Relaxed structures: CoPdCuSn

In CoPdCuSn, one Co atom in 9 was replaced by Al or Ni. All runs used one cell of 36 atoms, in which the atoms and the lattice relaxed.

CoPdCuSn (P3m1), relaxed in r2SCAN+rVV10:
{"group": "P3m1", "cell": {"a": 3.885, "c": 4.869}, "sites": [["Co", "1a", 0, 0, 0.5026], ["Cu", "1a", 0, 0, 0.9913], ["Pd", "1b", "1/3", "2/3", 0.7279], ["Sn", "1c", "2/3", "1/3", 0.2782]]}

CoPdCuSn (P3m1), relaxed in HSE06:
{"group": "P3m1", "cell": {"a": 3.959, "c": 4.838}, "sites": [["Co", "1a", 0, 0, 0.4908], ["Cu", "1a", 0, 0, 0.9878], ["Pd", "1b", "1/3", "2/3", 0.7249], ["Sn", "1c", "2/3", "1/3", 0.2965]]}

CoPdCuSn (P3m1), relaxed in HSE12s:
{"group": "P3m1", "cell": {"a": 4.0, "c": 4.797}, "sites": [["Co", "1a", 0, 0, 0.5126], ["Cu", "1a", 0, 0, 0.013], ["Pd", "1b", "1/3", "2/3", 0.2737], ["Sn", "1c", "2/3", "1/3", 0.7008]]}

Al substituting for Co in CoPdCuSn (P3m1), 1 in 9, relaxed in r2SCAN:
{"group": "R3m", "cell": {"a": 11.773, "c": 14.665}, "sites": [["Al", "3a", 0, 0, 0.1652], ["Co", "3a", 0, 0, 0.5094], ["Co", "3a", 0, 0, 0.8379], ["Co", "18c", 0.0129, 0.3399, 0.8319], ["Cu", "3a", 0, 0, 0.0008], ["Cu", "3a", 0, 0, 0.3377], ["Cu", "3a", 0, 0, 0.6695], ["Cu", "18c", 0.0078, 0.3195, 0.3296], ["Pd", "9b", 0.1014, 0.5507, 0.2456], ["Pd", "9b", 0.1053, 0.2105, 0.2362], ["Pd", "9b", 0.1101, 0.5551, 0.5828], ["Sn", "9b", 0.211, 0.422, 0.7289], ["Sn", "9b", 0.2209, 0.1104, 0.44], ["Sn", "9b", 0.2218, 0.4436, 0.4368]]}

Al substituting for Co in CoPdCuSn (P3m1), 1 in 9, relaxed in PBEsol:
{"group": "R3m", "cell": {"a": 11.679, "c": 14.617}, "sites": [["Al", "3a", 0, 0, 0.1633], ["Co", "3a", 0, 0, 0.5102], ["Co", "3a", 0, 0, 0.8404], ["Co", "18c", 0.0158, 0.3416, 0.8324], ["Cu", "3a", 0, 0, 0.001], ["Cu", "3a", 0, 0, 0.3379], ["Cu", "3a", 0, 0, 0.6702], ["Cu", "18c", 0.0113, 0.3206, 0.3298], ["Pd", "9b", 0.1016, 0.5508, 0.2441], ["Pd", "9b", 0.1045, 0.209, 0.236], ["Pd", "9b", 0.1089, 0.5544, 0.5857], ["Sn", "9b", 0.2106, 0.4212, 0.7248], ["Sn", "9b", 0.2217, 0.1109, 0.4388], ["Sn", "9b", 0.2222, 0.4444, 0.4384]]}

Al substituting for Co in CoPdCuSn (P3m1), 1 in 9, relaxed in r2SCAN+rVV10:
{"group": "R3m", "cell": {"a": 11.713, "c": 14.614}, "sites": [["Al", "3a", 0, 0, 0.1647], ["Co", "3a", 0, 0, 0.5096], ["Co", "3a", 0, 0, 0.8385], ["Co", "18c", 0.0135, 0.3402, 0.8321], ["Cu", "3a", 0, 0, 0.0008], ["Cu", "3a", 0, 0, 0.3378], ["Cu", "3a", 0, 0, 0.6696], ["Cu", "18c", 0.0087, 0.32, 0.3297], ["Pd", "9b", 0.1015, 0.5508, 0.2455], ["Pd", "9b", 0.1051, 0.2102, 0.2365], ["Pd", "9b", 0.1098, 0.5549, 0.584], ["Sn", "9b", 0.2111, 0.4222, 0.7279], ["Sn", "9b", 0.221, 0.1105, 0.4389], ["Sn", "9b", 0.222, 0.4439, 0.4365]]}

Al substituting for Co in CoPdCuSn (P3m1), 1 in 9, relaxed in HSE06:
{"group": "R3m", "cell": {"a": 11.841, "c": 14.639}, "sites": [["Al", "3a", 0, 0, 0.1598], ["Co", "3a", 0, 0, 0.5072], ["Co", "3a", 0, 0, 0.8402], ["Co", "18c", 0.0193, 0.3417, 0.8275], ["Cu", "3a", 0, 0, 0.0002], ["Cu", "3a", 0, 0, 0.3377], ["Cu", "3a", 0, 0, 0.6707], ["Cu", "18c", 0.0138, 0.3664, 0.9955], ["Pd", "9b", 0.0988, 0.5494, 0.2439], ["Pd", "9b", 0.1022, 0.2044, 0.2293], ["Pd", "9b", 0.1067, 0.5534, 0.5945], ["Sn", "9b", 0.2091, 0.4181, 0.7193], ["Sn", "9b", 0.2212, 0.1106, 0.7812], ["Sn", "9b", 0.2217, 0.4434, 0.1139]]}

Al substituting for Co in CoPdCuSn (P3m1), 1 in 9, relaxed in HSE12s:
{"group": "R3m", "cell": {"a": 11.91, "c": 14.609}, "sites": [["Al", "3a", 0, 0, 0.1593], ["Co", "3a", 0, 0, 0.5074], ["Co", "3a", 0, 0, 0.8412], ["Co", "18c", 0.022, 0.3422, 0.8268], ["Cu", "3a", 0, 0, 0.3388], ["Cu", "3a", 0, 0, 0.6714], ["Cu", "3a", 0, 0, 0.9998], ["Cu", "18c", 0.0126, 0.3692, 0.996], ["Pd", "9b", 0.0972, 0.5486, 0.2425], ["Pd", "9b", 0.101, 0.2021, 0.2295], ["Pd", "9b", 0.1055, 0.5528, 0.5989], ["Sn", "9b", 0.2107, 0.4214, 0.7118], ["Sn", "9b", 0.2206, 0.1103, 0.783], ["Sn", "9b", 0.2211, 0.4423, 0.1163]]}

Ni substituting for Co in CoPdCuSn (P3m1), 1 in 9, relaxed in r2SCAN:
{"group": "R3m", "cell": {"a": 11.717, "c": 14.662}, "sites": [["Co", "3a", 0, 0, 0.4997], ["Co", "3a", 0, 0, 0.8338], ["Co", "18c", 0.0005, 0.3328, 0.1673], ["Cu", "3a", 0, 0, 0.33], ["Cu", "3a", 0, 0, 0.6635], ["Cu", "3a", 0, 0, 0.9969], ["Cu", "18c", 0.0004, 0.3328, 0.6637], ["Ni", "3a", 0, 0, 0.1658], ["Pd", "9b", 0.1108, 0.5554, 0.5761], ["Pd", "9b", 0.111, 0.222, 0.5745], ["Pd", "9b", 0.1111, 0.2222, 0.244], ["Sn", "9b", 0.2216, 0.4433, 0.7598], ["Sn", "9b", 0.2221, 0.4441, 0.0925], ["Sn", "9b", 0.2221, 0.4443, 0.4278]]}

Ni substituting for Co in CoPdCuSn (P3m1), 1 in 9, relaxed in PBEsol:
{"group": "R3m", "cell": {"a": 11.627, "c": 14.609}, "sites": [["Co", "3a", 0, 0, 0.5003], ["Co", "3a", 0, 0, 0.8348], ["Co", "18c", 0.0003, 0.3343, 0.8349], ["Cu", "3a", 0, 0, 0.33], ["Cu", "3a", 0, 0, 0.6636], ["Cu", "3a", 0, 0, 0.9972], ["Cu", "18c", 0.0006, 0.3349, 0.3306], ["Ni", "3a", 0, 0, 0.1666], ["Pd", "9b", 0.1107, 0.5553, 0.5762], ["Pd", "9b", 0.1108, 0.5554, 0.9111], ["Pd", "9b", 0.1108, 0.2217, 0.5745], ["Sn", "9b", 0.2217, 0.4434, 0.7591], ["Sn", "9b", 0.222, 0.444, 0.0907], ["Sn", "9b", 0.2222, 0.4444, 0.4266]]}

Ni substituting for Co in CoPdCuSn (P3m1), 1 in 9, relaxed in r2SCAN+rVV10:
{"group": "R3m", "cell": {"a": 11.659, "c": 14.599}, "sites": [["Co", "3a", 0, 0, 0.4998], ["Co", "3a", 0, 0, 0.8341], ["Co", "18c", 0.0004, 0.3328, 0.1676], ["Cu", "3a", 0, 0, 0.33], ["Cu", "3a", 0, 0, 0.6635], ["Cu", "3a", 0, 0, 0.997], ["Cu", "18c", 0.0006, 0.3327, 0.6638], ["Ni", "3a", 0, 0, 0.1661], ["Pd", "9b", 0.1108, 0.5554, 0.5766], ["Pd", "9b", 0.111, 0.2219, 0.5748], ["Pd", "9b", 0.1111, 0.2222, 0.2446], ["Sn", "9b", 0.2217, 0.4435, 0.7591], ["Sn", "9b", 0.222, 0.4439, 0.0916], ["Sn", "9b", 0.2222, 0.4443, 0.4269]]}

Ni substituting for Co in CoPdCuSn (P3m1), 1 in 9, relaxed in HSE06:
{"group": "R3m", "cell": {"a": 11.851, "c": 14.564}, "sites": [["Co", "3a", 0, 0, 0.4961], ["Co", "3a", 0, 0, 0.8313], ["Co", "18c", 0.0005, 0.3349, 0.8304], ["Cu", "3a", 0, 0, 0.329], ["Cu", "3a", 0, 0, 0.6627], ["Cu", "3a", 0, 0, 0.9962], ["Cu", "18c", 0.0001, 0.3311, 0.6626], ["Ni", "3a", 0, 0, 0.1638], ["Pd", "9b", 0.1101, 0.555, 0.577], ["Pd", "9b", 0.1108, 0.2215, 0.5729], ["Pd", "9b", 0.1108, 0.2216, 0.2432], ["Sn", "9b", 0.2215, 0.443, 0.7643], ["Sn", "9b", 0.222, 0.111, 0.7673], ["Sn", "9b", 0.222, 0.4441, 0.0962]]}

Ni substituting for Co in CoPdCuSn (P3m1), 1 in 9, relaxed in HSE12s:
{"group": "R3m", "cell": {"a": 11.96, "c": 14.471}, "sites": [["Co", "3a", 0, 0, 0.1734], ["Co", "3a", 0, 0, 0.5039], ["Co", "18c", 0.0005, 0.3318, 0.504], ["Cu", "3a", 0, 0, 0.0046], ["Cu", "3a", 0, 0, 0.3383], ["Cu", "3a", 0, 0, 0.6705], ["Cu", "18c", 0.0001, 0.3283, 0.0043], ["Ni", "3a", 0, 0, 0.8345], ["Pd", "9b", 0.2205, 0.1103, 0.095], ["Pd", "9b", 0.2213, 0.4426, 0.4203], ["Pd", "9b", 0.2221, 0.111, 0.4242], ["Sn", "9b", 0.1085, 0.5542, 0.9038], ["Sn", "9b", 0.1104, 0.2208, 0.5685], ["Sn", "9b", 0.1107, 0.2214, 0.8967]]}
